Relaxed structures: PtNiGe

Biaxial strain was applied to PtNiGe in the (010) plane. Positive strain is tensile. Indices refer to the conventional cell of the ordered crystal (Pm). The atoms and the rest of the lattice relaxed, so that the only stress is the imposed one.

PtNiGe (Pm), relaxed in PBE (VASP):
{"group": "Pm", "cell": {"a": 6.497, "b": 3.634, "c": 7.342, "beta": 91.02}, "sites": [["Ge", "1a", 0.2614, 0, 0.638], ["Ge", "1a", 0.7252, 0, 0.8668], ["Ge", "1b", 0.2327, 0.5, 0.1269], ["Ge", "1b", 0.7517, 0.5, 0.3806], ["Ni", "1a", 0.3549, 0, 0.9406], ["Ni", "1b", 0.0947, 0.5, 0.8148], ["Ni", "1b", 0.1373, 0.5, 0.4322], ["Ni", "1b", 0.5345, 0.5, 0.6609], ["Pt", "1a", 0.4463, 0, 0.348], ["Pt", "1a", 0.8828, 0, 0.5781], ["Pt", "1a", 0.9627, 0, 0.141], ["Pt", "1b", 0.6158, 0.5, 0.0721]]}

PtNiGe (Pm), -1.6% biaxial strain in the (010) plane, relaxed in PBE (VASP):
{"group": "Pm", "cell": {"a": 6.393, "b": 3.729, "c": 7.224, "beta": 91.02}, "sites": [["Ge", "1a", 0.2624, 0, 0.6401], ["Ge", "1a", 0.7243, 0, 0.865], ["Ge", "1b", 0.2313, 0.5, 0.1284], ["Ge", "1b", 0.7528, 0.5, 0.3796], ["Ni", "1a", 0.3505, 0, 0.9475], ["Ni", "1b", 0.0904, 0.5, 0.8149], ["Ni", "1b", 0.1446, 0.5, 0.4387], ["Ni", "1b", 0.5297, 0.5, 0.6596], ["Pt", "1a", 0.4506, 0, 0.3451], ["Pt", "1a", 0.8812, 0, 0.5713], ["Pt", "1a", 0.964, 0, 0.1442], ["Pt", "1b", 0.6183, 0.5, 0.0656]]}

PtNiGe (Pm), -0.8% biaxial strain in the (010) plane, relaxed in PBE (VASP):
{"group": "Pm", "cell": {"a": 6.445, "b": 3.682, "c": 7.283, "beta": 91.02}, "sites": [["Ge", "1a", 0.2619, 0, 0.6392], ["Ge", "1a", 0.7248, 0, 0.8657], ["Ge", "1b", 0.2319, 0.5, 0.1279], ["Ge", "1b", 0.7523, 0.5, 0.3799], ["Ni", "1a", 0.3525, 0, 0.9444], ["Ni", "1b", 0.0927, 0.5, 0.8149], ["Ni", "1b", 0.1412, 0.5, 0.4358], ["Ni", "1b", 0.532, 0.5, 0.66], ["Pt", "1a", 0.4483, 0, 0.3464], ["Pt", "1a", 0.882, 0, 0.5745], ["Pt", "1a", 0.9634, 0, 0.1426], ["Pt", "1b", 0.617, 0.5, 0.0687]]}

PtNiGe (Pm), +0.8% biaxial strain in the (010) plane, relaxed in PBE (VASP):
{"group": "Pm", "cell": {"a": 6.549, "b": 3.58, "c": 7.4, "beta": 91.02}, "sites": [["Ge", "1a", 0.2606, 0, 0.6367], ["Ge", "1a", 0.7254, 0, 0.8678], ["Ge", "1b", 0.2339, 0.5, 0.1258], ["Ge", "1b", 0.7514, 0.5, 0.3815], ["Ni", "1a", 0.3576, 0, 0.9363], ["Ni", "1b", 0.0957, 0.5, 0.8154], ["Ni", "1b", 0.1331, 0.5, 0.4281], ["Ni", "1b", 0.5372, 0.5, 0.6619], ["Pt", "1a", 0.4446, 0, 0.3501], ["Pt", "1a", 0.8836, 0, 0.5819], ["Pt", "1a", 0.9623, 0, 0.1389], ["Pt", "1b", 0.6146, 0.5, 0.0756]]}

PtNiGe (Pm), +1.6% biaxial strain in the (010) plane, relaxed in PBE (VASP):
{"group": "Pm", "cell": {"a": 6.6, "b": 3.528, "c": 7.459, "beta": 91.02}, "sites": [["Ge", "1a", 0.2593, 0, 0.6357], ["Ge", "1a", 0.7256, 0, 0.8685], ["Ge", "1b", 0.2356, 0.5, 0.125], ["Ge", "1b", 0.7512, 0.5, 0.382], ["Ni", "1a", 0.3606, 0, 0.9319], ["Ni", "1b", 0.0955, 0.5, 0.817], ["Ni", "1b", 0.1291, 0.5, 0.424], ["Ni", "1b", 0.5395, 0.5, 0.6626], ["Pt", "1a", 0.4434, 0, 0.3528], ["Pt", "1a", 0.8843, 0, 0.5853], ["Pt", "1a", 0.9622, 0, 0.1361], ["Pt", "1b", 0.6135, 0.5, 0.079]]}

PtNiGe (Pm), +1.6% biaxial strain in the (010) plane, other dimensions held, relaxed in PBE (VASP):
{"group": "Pm", "cell": {"a": 6.6, "b": 3.634, "c": 7.459, "beta": 91.02}, "sites": [["Ge", "1a", 0.2605, 0, 0.6353], ["Ge", "1a", 0.7228, 0, 0.87], ["Ge", "1b", 0.2322, 0.5, 0.1246], ["Ge", "1b", 0.7504, 0.5, 0.3844], ["Ni", "1a", 0.3581, 0, 0.9372], ["Ni", "1b", 0.1061, 0.5, 0.8101], ["Ni", "1b", 0.1304, 0.5, 0.427], ["Ni", "1b", 0.5368, 0.5, 0.6622], ["Pt", "1a", 0.4431, 0, 0.3502], ["Pt", "1a", 0.883, 0, 0.5843], ["Pt", "1a", 0.9626, 0, 0.1363], ["Pt", "1b", 0.614, 0.5, 0.0784]]}
